Relaxed structures: LaYTa2O8

In LaYTa2O8, every La atom was replaced by Sc, Ti or Lu. Each began in the structure of LaYTa2O8, and the atoms and the lattice relaxed within its symmetry.

ScYTa2O8 (C2), relaxed in PBEsol:
{"group": "C2", "cell": {"a": 6.821, "b": 10.711, "c": 4.981, "beta": 130.84}, "sites": [["O", "4c", 0.1549, 0.2153, 0.4018], ["O", "4c", 0.173, 0.7904, 0.9211], ["O", "4c", 0.2453, 0.0294, 0.9708], ["O", "4c", 0.2466, 0.9669, 0.4806], ["Sc", "2a", 0, 0.3645, 0], ["Ta", "2a", 0, 0.8982, 0], ["Ta", "2b", 0, 0.1016, 0.5], ["Y", "2b", 0, 0.6317, 0.5]]}

TiYTa2O8 (C2), spin-polarized, relaxed in PBEsol:
{"group": "C2", "cell": {"a": 6.749, "b": 10.596, "c": 4.956, "beta": 130.56}, "sites": [["O", "4c", 0.1455, 0.218, 0.3852], ["O", "4c", 0.1724, 0.7895, 0.917], ["O", "4c", 0.246, 0.9674, 0.484], ["O", "4c", 0.2493, 0.5277, 0.0279], ["Ta", "2a", 0, 0.8986, 0], ["Ta", "2b", 0, 0.101, 0.5], ["Ti", "2a", 0, 0.3637, 0], ["Y", "2b", 0, 0.6316, 0.5]]}

LuYTa2O8 (C2), relaxed in PBEsol:
{"group": "C2", "cell": {"a": 6.908, "b": 10.841, "c": 5.025, "beta": 130.7}, "sites": [["Lu", "2a", 0, 0.3679, 0], ["O", "4c", 0.1561, 0.2121, 0.4063], ["O", "4c", 0.162, 0.7894, 0.9137], ["O", "4c", 0.2442, 0.9686, 0.4693], ["O", "4c", 0.2448, 0.0302, 0.9665], ["Ta", "2a", 0, 0.8985, 0], ["Ta", "2b", 0, 0.1014, 0.5], ["Y", "2b", 0, 0.6317, 0.5]]}

LuYTa2O8 (C2), held on the lattice of LaYTa2O8, relaxed in PBEsol:
{"group": "C2", "cell": {"a": 7.056, "b": 11.13, "c": 5.085, "beta": 129.7}, "sites": [["Lu", "2a", 0, 0.3662, 0], ["O", "4c", 0.1517, 0.207, 0.4005], ["O", "4c", 0.1577, 0.7945, 0.9083], ["O", "4c", 0.2417, 0.9665, 0.4637], ["O", "4c", 0.2419, 0.0326, 0.961], ["Ta", "2a", 0, 0.9008, 0], ["Ta", "2b", 0, 0.0993, 0.5], ["Y", "2b", 0, 0.6324, 0.5]]}
